Relaxed structures: SnSiO4

Films of SnSiO4 with (100) faces were cut to different thicknesses. Each has the bulk's composition, and bare surfaces. Indices refer to the conventional cell of the ordered crystal (P-421m). The in-plane lattice was held at the bulk's, and all atoms relaxed.

The (100) surface of SnSiO4 (P-421m), 4.5 Å film, relaxed in PBEsol (VASP):
12
Lattice="4.4735 0 0 0 5.9406 0 0 0 17.0612" pbc="T T F"
O 3.644 0.128 6.518
O 3.647 2.838 6.514
Si 4.086 1.484 7.316
O 1.238 1.48 7.57
Sn 3.895 4.453 7.57
O 1.384 4.45 8.131
O 3.621 1.491 8.93
Sn 1.659 1.488 9.491
O 3.474 4.461 9.492
Si 1.849 4.457 9.745
O 1.411 3.102 10.547
O 1.407 5.812 10.543

The (100) surface of SnSiO4 (P-421m), 6.7 Å film, relaxed in PBEsol (VASP):
18
Lattice="4.4735 0 0 0 5.9406 0 0 0 19.2979" pbc="T T F"
O 4.001 3.441 6.392
O 3.674 0.93 6.578
Sn 4.427 5.156 7.316
Si 4.34 2.232 7.517
O 0.926 0.936 8.14
O 1.048 3.61 8.28
O 3.204 2.407 8.801
O 3.104 5.049 8.845
Sn 2.237 0.787 9.649
Si 2.237 3.711 9.649
O 1.27 2.407 10.497
O 1.37 5.049 10.453
O 3.425 3.61 11.018
O 3.547 0.936 11.158
Si 0.134 2.232 11.781
Sn 0.047 5.156 11.982
O 0.8 0.93 12.719
O 0.473 3.441 12.906

The (100) surface of SnSiO4 (P-421m), 8.9 Å film, relaxed in PBEsol (VASP):
24
Lattice="4.4735 0 0 0 5.9406 0 0 0 21.5346" pbc="T T F"
O 3.967 3.406 6.38
O 3.603 0.89 6.578
Sn 4.367 5.123 7.318
Si 4.279 2.193 7.504
O 0.877 0.911 8.12
O 0.99 3.599 8.293
O 3.145 2.389 8.778
O 3.065 5.019 8.867
Sn 2.175 0.783 9.646
Si 2.177 3.667 9.643
O 1.271 2.389 10.531
O 1.398 5.032 10.493
O 3.634 0.909 11.042
O 3.508 3.552 11.004
Si 4.414 2.273 11.891
Sn 4.411 5.158 11.888
O 0.828 0.921 12.668
O 0.909 3.552 12.756
O 3.227 2.341 13.241
O 3.114 5.029 13.414
Si 2.042 3.747 14.031
Sn 2.131 0.818 14.216
O 1.367 5.051 14.957
O 1.731 2.534 15.155
